Relaxed structures: AuNiSn2

Biaxial strain was applied to AuNiSn2 in the (0001) plane. Positive strain is tensile. Indices refer to the conventional cell of the ordered crystal (P-6m2). The atoms and the rest of the lattice relaxed, so that the only stress is the imposed one.

AuNiSn2 (P-6m2), -1.2% biaxial strain in the (0001) plane, relaxed in PBE (VASP):
{"group": "P-6m2", "cell": {"a": 4.109, "c": 11.02}, "sites": [["Au", "2g", 0, 0, 0.1416], ["Ni", "2g", 0, 0, 0.3877], ["Sn", "1c", "1/3", "2/3", 0], ["Sn", "1d", "1/3", "2/3", 0.5], ["Sn", "2i", "2/3", "1/3", 0.2849]]}

AuNiSn2 (P-6m2), -2.4% biaxial strain in the (0001) plane, relaxed in PBE (VASP):
{"group": "P-6m2", "cell": {"a": 4.059, "c": 11.167}, "sites": [["Au", "2g", 0, 0, 0.1428], ["Ni", "2g", 0, 0, 0.3882], ["Sn", "1c", "1/3", "2/3", 0], ["Sn", "1d", "1/3", "2/3", 0.5], ["Sn", "2i", "2/3", "1/3", 0.2854]]}

AuNiSn2 (P-6m2), -3.6% biaxial strain in the (0001) plane, relaxed in PBE (VASP):
{"group": "P-6m2", "cell": {"a": 4.009, "c": 11.36}, "sites": [["Au", "2g", 0, 0, 0.1439], ["Ni", "2g", 0, 0, 0.3887], ["Sn", "1c", "1/3", "2/3", 0], ["Sn", "1d", "1/3", "2/3", 0.5], ["Sn", "2i", "2/3", "1/3", 0.2859]]}

AuNiSn2 (P-6m2), -3.6% biaxial strain in the (0001) plane, other dimensions held, relaxed in PBE (VASP):
{"group": "P-6m2", "cell": {"a": 4.009, "c": 10.889}, "sites": [["Au", "2g", 0, 0, 0.141], ["Ni", "2g", 0, 0, 0.3874], ["Sn", "1c", "1/3", "2/3", 0], ["Sn", "1d", "1/3", "2/3", 0.5], ["Sn", "2i", "2/3", "1/3", 0.2842]]}
